Relaxed structures: ZrTiSi2

Films of ZrTiSi2 with (010) faces were cut to different thicknesses. Each has the bulk's composition, and bare surfaces. Indices refer to the conventional cell of the ordered crystal (Pmn21). The in-plane lattice was held at the bulk's, and all atoms relaxed.

The (010) surface of ZrTiSi2 (Pmn21), 6.8 Å film, relaxed in PBE:
8
Lattice="5.1834 0 0 0 3.7276 0 0 0 18.7511" pbc="T T F"
Zr 1.982 0 6.779
Si 4.518 0 7.314
Si 0.661 1.864 8.091
Ti 3.205 1.864 8.874
Ti 0.614 0 9.877
Si 3.253 0 10.66
Si 1.926 1.864 11.438
Zr 4.574 1.864 11.972

The (010) surface of ZrTiSi2 (Pmn21), 13.5 Å film, relaxed in PBE:
16
Lattice="5.1834 0 0 0 3.7276 0 0 0 25.5226" pbc="T T F"
Zr 1.98 0 6.772
Si 4.515 0 7.325
Si 0.671 1.864 8.081
Ti 3.2 1.864 8.871
Ti 0.663 0 9.88
Si 3.315 0 10.662
Si 1.863 1.864 11.26
Zr 4.528 1.864 12.244
Zr 1.937 0 13.278
Si 4.454 0 14.263
Si 0.723 1.864 14.86
Ti 3.254 1.864 15.642
Ti 0.608 0 16.651
Si 3.262 0 17.441
Si 1.924 1.864 18.198
Zr 4.571 1.864 18.751

The (010) surface of ZrTiSi2 (Pmn21), 20.3 Å film, relaxed in PBE:
24
Lattice="5.1834 0 0 0 3.7276 0 0 0 32.2941" pbc="T T F"
Zr 1.98 0 6.767
Si 4.515 0 7.33
Si 0.674 1.864 8.08
Ti 3.201 1.864 8.872
Ti 0.663 0 9.877
Si 3.318 0 10.664
Si 1.86 1.864 11.26
Zr 4.528 1.864 12.251
Zr 1.934 0 13.28
Si 4.452 0 14.264
Si 0.73 1.864 14.857
Ti 3.246 1.864 15.643
Ti 0.655 0 16.651
Si 3.322 0 17.437
Si 1.86 1.864 18.03
Zr 4.525 1.864 19.014
Zr 1.937 0 20.043
Si 4.451 0 21.034
Si 0.726 1.864 21.63
Ti 3.255 1.864 22.417
Ti 0.609 0 23.422
Si 3.266 0 24.214
Si 1.923 1.864 24.964
Zr 4.572 1.864 25.527
